Relaxed structures: Cs2TiF6

In Cs2TiF6, every Cs atom was replaced by K, Rb or Tl. Each began in the structure of Cs2TiF6, and the atoms and the lattice relaxed within its symmetry.

K2TiF6 (P-3m1), relaxed in PBEsol (GPAW):
{"group": "P-3m1", "cell": {"a": 5.695, "c": 4.618}, "sites": [["F", "6i", 0.1581, 0.3161, 0.2266], ["K", "2d", "1/3", "2/3", 0.7006], ["Ti", "1a", 0, 0, 0]]}

K2TiF6 (P-3m1), relaxed in LDA (CP2K):
{"group": "P-3m1", "cell": {"a": 5.551, "c": 4.437}, "sites": [["F", "6i", 0.1606, 0.3212, 0.2318], ["K", "2d", "1/3", "2/3", 0.7065], ["Ti", "1a", 0, 0, 0]]}

Rb2TiF6 (P-3m1), relaxed in r2SCAN (VASP):
{"group": "P-3m1", "cell": {"a": 5.907, "c": 4.746}, "sites": [["F", "6i", 0.1526, 0.3053, 0.2211], ["Rb", "2d", "1/3", "2/3", 0.7004], ["Ti", "1a", 0, 0, 0]]}

Rb2TiF6 (P-3m1), relaxed in PBEsol (GPAW):
{"group": "P-3m1", "cell": {"a": 5.886, "c": 4.783}, "sites": [["F", "6i", 0.153, 0.3059, 0.2196], ["Rb", "2d", "1/3", "2/3", 0.7019], ["Ti", "1a", 0, 0, 0]]}

Rb2TiF6 (P-3m1), relaxed in LDA (CP2K):
{"group": "P-3m1", "cell": {"a": 5.76, "c": 4.577}, "sites": [["F", "6i", 0.1548, 0.3095, 0.2259], ["Rb", "2d", "1/3", "2/3", 0.7067], ["Ti", "1a", 0, 0, 0]]}

Tl2TiF6 (P-3m1), relaxed in r2SCAN (VASP):
{"group": "P-3m1", "cell": {"a": 5.917, "c": 4.756}, "sites": [["F", "6i", 0.1522, 0.3043, 0.2218], ["Ti", "1a", 0, 0, 0], ["Tl", "2d", "1/3", "2/3", 0.6879]]}

Tl2TiF6 (P-3m1), relaxed in LDA (CP2K):
{"group": "P-3m1", "cell": {"a": 5.785, "c": 4.6}, "sites": [["F", "6i", 0.154, 0.3079, 0.2259], ["Ti", "1a", 0, 0, 0], ["Tl", "2d", "1/3", "2/3", 0.6962]]}

Tl2TiF6 (P-3m1), held on the lattice of Cs2TiF6, relaxed in r2SCAN (VASP):
{"group": "P-3m1", "cell": {"a": 6.206, "c": 4.954}, "sites": [["F", "6i", 0.1459, 0.2918, 0.2133], ["Ti", "1a", 0, 0, 0], ["Tl", "2d", "1/3", "2/3", 0.6959]]}

Tl2TiF6 (P-3m1), held on the lattice of Cs2TiF6, relaxed in PBEsol (GPAW):
{"group": "P-3m1", "cell": {"a": 6.152, "c": 4.975}, "sites": [["F", "6i", 0.1475, 0.2951, 0.2104], ["Ti", "1a", 0, 0, 0], ["Tl", "2d", "1/3", "2/3", 0.7346]]}

Tl2TiF6 (P-3m1), held on the lattice of Cs2TiF6, relaxed in LDA (CP2K):
{"group": "P-3m1", "cell": {"a": 6.033, "c": 4.775}, "sites": [["F", "6i", 0.1484, 0.2968, 0.2184], ["Ti", "1a", 0, 0, 0], ["Tl", "2d", "1/3", "2/3", 0.6928]]}
